Relaxed structures: Ti4WAl2C3

One point defect at a time was put into Ti4WAl2C3: W-on-Al antisite (next to 6 Al and 6 Ti); W-on-Ti antisite (site 3 of 4); W vacancy. The perfect cell has 40 atoms. Its lattice was held, and the atoms relaxed.

A neutral W-on-Al antisite (next to 6 Al and 6 Ti) in Ti4WAl2C3 (R3m), 40-atom cell, relaxed in r2SCAN:
{"group": "R3m", "cell": {"a": 6.089, "c": 48.304}, "sites": [["Al", "3a", 0, 0, 0.4044], ["Al", "9b", 0.0003, 0.5002, 0.4045], ["Al", "9b", 0.0078, 0.5039, 0.596], ["C", "3a", 0, 0, 0.0007], ["C", "3a", 0, 0, 0.1402], ["C", "3a", 0, 0, 0.8596], ["C", "9b", 0.0001, 0.5, 0.1402], ["C", "9b", 0.0005, 0.5003, 0.0006], ["C", "9b", 0.0007, 0.5003, 0.8599], ["Ti", "3a", 0, 0, 0.2162], ["Ti", "3a", 0, 0, 0.3093], ["Ti", "3a", 0, 0, 0.499], ["Ti", "3a", 0, 0, 0.6915], ["Ti", "9b", 0.0017, 0.5008, 0.216], ["Ti", "9b", 0.0038, 0.5019, 0.3097], ["Ti", "9b", 0.1667, 0.3333, 0.8326], ["Ti", "9b", 0.1667, 0.3335, 0.0244], ["W", "3a", 0, 0, 0.5965], ["W", "3a", 0, 0, 0.7828], ["W", "9b", 0.0001, 0.5, 0.7827]]}

A neutral W-on-Al antisite (next to 6 Al and 6 Ti) in Ti4WAl2C3 (R3m), 40-atom cell, relaxed in PBEsol:
{"group": "R3m", "cell": {"a": 6.058, "c": 48.007}, "sites": [["Al", "3a", 0, 0, 0.4043], ["Al", "9b", 0.0002, 0.5001, 0.4043], ["Al", "9b", 0.0044, 0.5022, 0.596], ["C", "3a", 0, 0, 0.0004], ["C", "3a", 0, 0, 0.1405], ["C", "3a", 0, 0, 0.8597], ["C", "9b", 0.0001, 0.5, 0.1405], ["C", "9b", 0.0002, 0.5001, 0.0004], ["C", "9b", 0.0003, 0.5002, 0.8599], ["Ti", "3a", 0, 0, 0.2162], ["Ti", "3a", 0, 0, 0.3094], ["Ti", "3a", 0, 0, 0.4993], ["Ti", "3a", 0, 0, 0.6912], ["Ti", "9b", 0.0002, 0.5001, 0.4995], ["Ti", "9b", 0.0017, 0.5008, 0.2162], ["Ti", "9b", 0.0037, 0.5018, 0.3095], ["Ti", "9b", 0.1667, 0.3333, 0.0242], ["W", "3a", 0, 0, 0.5961], ["W", "3a", 0, 0, 0.783], ["W", "9b", 0.0001, 0.5, 0.7829]]}

A neutral W-on-Ti antisite (site 3 of 4) in Ti4WAl2C3 (R3m), 40-atom cell, relaxed in r2SCAN:
{"group": "R3m", "cell": {"a": 6.089, "c": 48.304}, "sites": [["Al", "3a", 0, 0, 0.0957], ["Al", "3a", 0, 0, 0.9045], ["Al", "9b", 0.0009, 0.5004, 0.9045], ["Al", "9b", 0.1691, 0.3382, 0.43], ["C", "3a", 0, 0, 0.3602], ["C", "3a", 0, 0, 0.5002], ["C", "3a", 0, 0, 0.6403], ["C", "9b", 0.0001, 0.5, 0.6403], ["C", "9b", 0.0008, 0.5004, 0.5002], ["C", "9b", 0.1668, 0.3336, 0.6934], ["Ti", "3a", 0, 0, 0.1905], ["Ti", "3a", 0, 0, 0.7158], ["Ti", "3a", 0, 0, 0.9992], ["Ti", "9b", 0.0001, 0.5001, 0.9993], ["Ti", "9b", 0.0004, 0.5002, 0.716], ["Ti", "9b", 0.0006, 0.5003, 0.1911], ["Ti", "9b", 0.167, 0.334, 0.1427], ["W", "3a", 0, 0, 0.2828], ["W", "3a", 0, 0, 0.8101], ["W", "9b", 0.0003, 0.5002, 0.2827]]}

A neutral W-on-Ti antisite (site 3 of 4) in Ti4WAl2C3 (R3m), 40-atom cell, relaxed in PBEsol:
{"group": "R3m", "cell": {"a": 6.058, "c": 48.007}, "sites": [["Al", "3a", 0, 0, 0.0957], ["Al", "3a", 0, 0, 0.9044], ["Al", "9b", 0.0007, 0.5003, 0.9044], ["Al", "9b", 0.1687, 0.3373, 0.4298], ["C", "3a", 0, 0, 0.3602], ["C", "3a", 0, 0, 0.5002], ["C", "3a", 0, 0, 0.6405], ["C", "9b", 0.0001, 0.5, 0.6405], ["C", "9b", 0.0004, 0.5002, 0.5001], ["C", "9b", 0.1668, 0.3336, 0.6933], ["Ti", "3a", 0, 0, 0.1904], ["Ti", "3a", 0, 0, 0.7158], ["Ti", "3a", 0, 0, 0.9994], ["Ti", "9b", 0.0001, 0.5001, 0.9994], ["Ti", "9b", 0.0003, 0.5001, 0.716], ["Ti", "9b", 0.0007, 0.5003, 0.191], ["Ti", "9b", 0.1671, 0.3343, 0.1427], ["W", "3a", 0, 0, 0.283], ["W", "3a", 0, 0, 0.81], ["W", "9b", 0.0003, 0.5001, 0.2829]]}

A neutral W vacancy in Ti4WAl2C3 (R3m), 40-atom cell, relaxed in r2SCAN:
{"group": "R3m", "cell": {"a": 6.089, "c": 48.304}, "sites": [["Al", "3a", 0, 0, 0.4058], ["Al", "3a", 0, 0, 0.596], ["Al", "9b", 0, 0.5, 0.5961], ["Al", "9b", 0.005, 0.5025, 0.4053], ["C", "3a", 0, 0, 0.0004], ["C", "3a", 0, 0, 0.1392], ["C", "3a", 0, 0, 0.8588], ["C", "9b", 0.0004, 0.5002, 0.0007], ["C", "9b", 0.0051, 0.5026, 0.1392], ["C", "9b", 0.1668, 0.3336, 0.1929], ["Ti", "3a", 0, 0, 0.2149], ["Ti", "3a", 0, 0, 0.3103], ["Ti", "3a", 0, 0, 0.5005], ["Ti", "3a", 0, 0, 0.6914], ["Ti", "9b", 0.0005, 0.5003, 0.3102], ["Ti", "9b", 0.0008, 0.5004, 0.6912], ["Ti", "9b", 0.0044, 0.5022, 0.4985], ["Ti", "9b", 0.168, 0.336, 0.5486], ["W", "9b", 0.1707, 0.3413, 0.1174]]}

A neutral W vacancy in Ti4WAl2C3 (R3m), 40-atom cell, relaxed in PBEsol:
{"group": "R3m", "cell": {"a": 6.058, "c": 48.007}, "sites": [["Al", "3a", 0, 0, 0.4056], ["Al", "3a", 0, 0, 0.596], ["Al", "9b", 0.0055, 0.5028, 0.4053], ["Al", "9b", 0.1667, 0.3334, 0.9294], ["C", "3a", 0, 0, 0.0004], ["C", "3a", 0, 0, 0.1395], ["C", "3a", 0, 0, 0.8587], ["C", "9b", 0.0003, 0.5002, 0.0007], ["C", "9b", 0.0023, 0.5012, 0.1391], ["C", "9b", 0.1668, 0.3336, 0.1928], ["Ti", "3a", 0, 0, 0.2149], ["Ti", "3a", 0, 0, 0.3103], ["Ti", "3a", 0, 0, 0.5005], ["Ti", "3a", 0, 0, 0.6913], ["Ti", "9b", 0.0004, 0.5002, 0.3102], ["Ti", "9b", 0.0008, 0.5004, 0.6911], ["Ti", "9b", 0.004, 0.502, 0.4987], ["Ti", "9b", 0.168, 0.336, 0.5485], ["W", "9b", 0.1703, 0.3406, 0.1175]]}
